Relaxed structures: NaInSe2

In NaInSe2, every In atom was replaced by Al or Tl. Each began in the structure of NaInSe2, and the atoms and the lattice relaxed within its symmetry.

NaInSe2 (R3m), relaxed in r2SCAN (VASP):
{"group": "R3m", "cell": {"a": 3.973, "c": 21.487}, "sites": [["In", "3a", 0, 0, 0.1678], ["Na", "3a", 0, 0, 0.9996], ["Se", "3a", 0, 0, 0.5736], ["Se", "3a", 0, 0, 0.7618]]}

NaInSe2 (R3m), relaxed in PBEsol (VASP):
{"group": "R3m", "cell": {"a": 3.951, "c": 21.452}, "sites": [["In", "3a", 0, 0, 0.1677], ["Na", "3a", 0, 0, 0.0001], ["Se", "3a", 0, 0, 0.5733], ["Se", "3a", 0, 0, 0.7617]]}

NaInSe2 (R3m), relaxed in LDA (GPAW):
{"group": "R3m", "cell": {"a": 3.901, "c": 21.087}, "sites": [["In", "3a", 0, 0, 0.1677], ["Na", "3a", 0, 0, 0], ["Se", "3a", 0, 0, 0.5742], ["Se", "3a", 0, 0, 0.761]]}

NaInSe2 (R3m), relaxed in r2SCAN-L (VASP):
{"group": "R3m", "cell": {"a": 3.983, "c": 21.466}, "sites": [["In", "3a", 0, 0, 0.1682], ["Na", "3a", 0, 0, 0.9975], ["Se", "3a", 0, 0, 0.5748], ["Se", "3a", 0, 0, 0.7623]]}

NaAlSe2 (R3m), relaxed in PBEsol (VASP):
{"group": "R3m", "cell": {"a": 3.721, "c": 21.036}, "sites": [["Al", "3a", 0, 0, 0.1675], ["Na", "3a", 0, 0, 0.0005], ["Se", "3a", 0, 0, 0.5679], ["Se", "3a", 0, 0, 0.7668]]}

NaAlSe2 (R3m), relaxed in LDA (GPAW):
{"group": "R3m", "cell": {"a": 3.685, "c": 20.721}, "sites": [["Al", "3a", 0, 0, 0.1675], ["Na", "3a", 0, 0, 0.0005], ["Se", "3a", 0, 0, 0.5686], ["Se", "3a", 0, 0, 0.7661]]}

NaAlSe2 (R3m), relaxed in r2SCAN-L (VASP):
{"group": "R3m", "cell": {"a": 3.738, "c": 20.988}, "sites": [["Al", "3a", 0, 0, 0.8325], ["Na", "3a", 0, 0, 0.9995], ["Se", "3a", 0, 0, 0.2333], ["Se", "3a", 0, 0, 0.4319]]}

NaTlSe2 (R3m), relaxed in PBEsol (VASP):
{"group": "R3m", "cell": {"a": 4.036, "c": 21.573}, "sites": [["Na", "3a", 0, 0, 0], ["Se", "3a", 0, 0, 0.241], ["Se", "3a", 0, 0, 0.424], ["Tl", "3a", 0, 0, 0.8323]]}

NaTlSe2 (R3m), relaxed in LDA (GPAW):
{"group": "R3m", "cell": {"a": 3.981, "c": 21.191}, "sites": [["Na", "3a", 0, 0, 0.9999], ["Se", "3a", 0, 0, 0.2417], ["Se", "3a", 0, 0, 0.4233], ["Tl", "3a", 0, 0, 0.8323]]}

NaTlSe2 (R3m), relaxed in r2SCAN-L (VASP):
{"group": "R3m", "cell": {"a": 4.081, "c": 21.64}, "sites": [["Na", "3a", 0, 0, 0], ["Se", "3a", 0, 0, 0.2419], ["Se", "3a", 0, 0, 0.423], ["Tl", "3a", 0, 0, 0.8322]]}

NaTlSe2 (R3m), held on the lattice of NaInSe2, relaxed in r2SCAN (VASP):
{"group": "R3m", "cell": {"a": 3.973, "c": 21.488}, "sites": [["Na", "3a", 0, 0, 0], ["Se", "3a", 0, 0, 0.5774], ["Se", "3a", 0, 0, 0.7576], ["Tl", "3a", 0, 0, 0.1677]]}

NaTlSe2 (R3m), held on the lattice of NaInSe2, relaxed in PBEsol (VASP):
{"group": "R3m", "cell": {"a": 3.951, "c": 21.452}, "sites": [["Na", "3a", 0, 0, 0.9998], ["Se", "3a", 0, 0, 0.2423], ["Se", "3a", 0, 0, 0.4228], ["Tl", "3a", 0, 0, 0.8323]]}

NaTlSe2 (R3m), held on the lattice of NaInSe2, relaxed in LDA (GPAW):
{"group": "R3m", "cell": {"a": 3.901, "c": 21.091}, "sites": [["Na", "3a", 0, 0, 0.0003], ["Se", "3a", 0, 0, 0.5778], ["Se", "3a", 0, 0, 0.757], ["Tl", "3a", 0, 0, 0.1676]]}

NaTlSe2 (R3m), held on the lattice of NaInSe2, relaxed in r2SCAN-L (VASP):
{"group": "R3m", "cell": {"a": 3.983, "c": 21.47}, "sites": [["Na", "3a", 0, 0, 0], ["Se", "3a", 0, 0, 0.2433], ["Se", "3a", 0, 0, 0.4217], ["Tl", "3a", 0, 0, 0.8323]]}
